Relaxed structures: PbBrI

Sheets with different numbers of (0001) layers were taken from layered PbBrI, stacked as in the bulk. Each sheet stands free in vacuum, and its atoms and in-plane lattice relaxed.

PbBrI (P3m1), relaxed in rev-vdW-DF2 (Quantum ESPRESSO):
{"group": "P3m1", "cell": {"a": 4.501, "c": 6.661}, "sites": [["Br", "1a", 0, 0, 0.2605], ["I", "1b", "1/3", "2/3", 0.7246], ["Pb", "1c", "2/3", "1/3", 0.0148]]}

A sheet of PbBrI (P3m1), 1 layer, relaxed in rev-vdW-DF2 (Quantum ESPRESSO):
3
Lattice="4.4855 0 0 -2.2428 3.8846 0 0 0 16.5788" pbc="T T F"
I 0 0 6.489
Pb 0 2.59 8.445
Br 2.243 1.295 10.082

A sheet of PbBrI (P3m1), 2 layers, relaxed in rev-vdW-DF2 (Quantum ESPRESSO):
6
Lattice="4.4936 0 0 -2.2468 3.8915 0 0 0 23.2184" pbc="T T F"
I 0 0 6.464
Pb 0 2.594 8.413
Br 2.247 1.297 10.043
I 0 0 13.166
Pb 0 2.594 15.116
Br 2.247 1.297 16.748

A sheet of PbBrI (P3m1), 4 layers, relaxed in rev-vdW-DF2 (Quantum ESPRESSO):
12
Lattice="4.5005 0 0 -2.2502 3.8975 0 0 0 36.4976" pbc="T T F"
I 0 0 6.441
Pb 0 2.598 8.387
Br 2.25 1.299 10.012
I 0 0 13.121
Pb 0 2.598 15.065
Br 2.25 1.299 16.689
I 0 0 19.797
Pb 0 2.598 21.742
Br 2.25 1.299 23.366
I 0 0 26.478
Pb 0 2.598 28.425
Br 2.25 1.299 30.052
